Relaxed structures: Ca4AgO5

In Ca4AgO5, every Ag atom was replaced by Cu or Au. Each began in the structure of Ca4AgO5, and the atoms and the lattice relaxed within its symmetry.

Ca4AgO5 (I4/m), unstable to distortion according to a learned potential, relaxed in PBEsol (VASP):
{"group": "I4/m", "cell": {"a": 7.526, "c": 4.697}, "sites": [["Ag", "2a", 0, 0, 0], ["Ca", "8h", 0.104, 0.7012, 0.5], ["O", "2b", 0, 0, 0.5], ["O", "8h", 0.1025, 0.6929, 0]]}

Ca4AuO5 (I4/m), unstable to distortion according to a learned potential, relaxed in PBEsol (VASP):
{"group": "I4/m", "cell": {"a": 7.536, "c": 4.716}, "sites": [["Au", "2a", 0, 0, 0], ["Ca", "8h", 0.1046, 0.7015, 0.5], ["O", "2b", 0, 0, 0.5], ["O", "8h", 0.1038, 0.6898, 0]]}

Ca4CuO5 (I4/m), held on the lattice of Ca4AgO5, spin-polarized, relaxed in r2SCAN (VASP):
{"group": "I4/m", "cell": {"a": 7.586, "c": 4.73}, "sites": [["Ca", "8h", 0.1018, 0.7058, 0.5], ["Cu", "2a", 0, 0, 0], ["O", "2b", 0, 0, 0.5], ["O", "8h", 0.0935, 0.7108, 0]]}

Ca4CuO5 (I4/m), held on the lattice of Ca4AgO5, spin-polarized, relaxed in PBEsol (VASP):
{"group": "I4/m", "cell": {"a": 7.527, "c": 4.697}, "sites": [["Ca", "8h", 0.1019, 0.7058, 0.5], ["Cu", "2a", 0, 0, 0], ["O", "2b", 0, 0, 0.5], ["O", "8h", 0.0942, 0.7098, 0]]}
